Relaxed structures: AgNi

A uniaxial stress strained AgNi along [001]. Positive strain is tensile. The atoms and the rest of the lattice relaxed, so that the only stress is the imposed one.

AgNi (P4/mmm), -2.4% uniaxial strain along [001], spin-polarized, relaxed in PBEsol (VASP):
{"group": "P4/mmm", "cell": {"a": 2.723, "c": 3.613}, "sites": [["Ag", "1d", 0.5, 0.5, 0.5], ["Ni", "1a", 0, 0, 0]]}

AgNi (P4/mmm), -1.2% uniaxial strain along [001], spin-polarized, relaxed in PBEsol (VASP):
{"group": "P4/mmm", "cell": {"a": 2.709, "c": 3.657}, "sites": [["Ag", "1d", 0.5, 0.5, 0.5], ["Ni", "1a", 0, 0, 0]]}

AgNi (P4/mmm), +1.2% uniaxial strain along [001], spin-polarized, relaxed in PBEsol (VASP):
{"group": "P4/mmm", "cell": {"a": 2.682, "c": 3.746}, "sites": [["Ag", "1d", 0.5, 0.5, 0.5], ["Ni", "1a", 0, 0, 0]]}

AgNi (P4/mmm), +2.4% uniaxial strain along [001], spin-polarized, relaxed in PBEsol (VASP):
{"group": "P4/mmm", "cell": {"a": 2.67, "c": 3.79}, "sites": [["Ag", "1d", 0.5, 0.5, 0.5], ["Ni", "1a", 0, 0, 0]]}

AgNi (P4/mmm), +2.4% uniaxial strain along [001], other dimensions held, spin-polarized, relaxed in PBEsol (VASP):
{"group": "P4/mmm", "cell": {"a": 2.695, "c": 3.79}, "sites": [["Ag", "1d", 0.5, 0.5, 0.5], ["Ni", "1a", 0, 0, 0]]}
